Relaxed structures: PdAu

A uniaxial stress strained PdAu along [1-100]. Positive strain is tensile. Indices refer to the conventional cell of the ordered crystal (R-3m). On the cubic axes of the simpler crystal in which Pd and Au aren't told apart, [1-100] is of the type <211>. The atoms and the rest of the lattice relaxed, so that the only stress is the imposed one.

PdAu (R-3m), -1.2% uniaxial strain along [1-100], relaxed in PBE (GPAW):
{"group": "C2/m", "cell": {"a": 4.931, "b": 2.902, "c": 4.936, "beta": 108.9}, "sites": [["Au", "2a", 0, 0, 0], ["Pd", "2d", 0, 0.5, 0.5]]}

PdAu (R-3m), +1.2% uniaxial strain along [1-100], relaxed in PBE (GPAW):
{"group": "C2/m", "cell": {"a": 5.051, "b": 2.864, "c": 4.953, "beta": 110.34}, "sites": [["Au", "2a", 0, 0, 0], ["Pd", "2d", 0, 0.5, 0.5]]}

PdAu (R-3m), +2.4% uniaxial strain along [1-100], relaxed in PBE (GPAW):
{"group": "C2/m", "cell": {"a": 5.111, "b": 2.851, "c": 4.955, "beta": 111.0}, "sites": [["Au", "2a", 0, 0, 0], ["Pd", "2d", 0, 0.5, 0.5]]}

PdAu (R-3m), +2.4% uniaxial strain along [1-100], other dimensions held, relaxed in PBE (GPAW):
{"group": "C2/m", "cell": {"a": 5.111, "b": 2.881, "c": 4.961, "beta": 110.08}, "sites": [["Au", "2a", 0, 0, 0], ["Pd", "2d", 0, 0.5, 0.5]]}
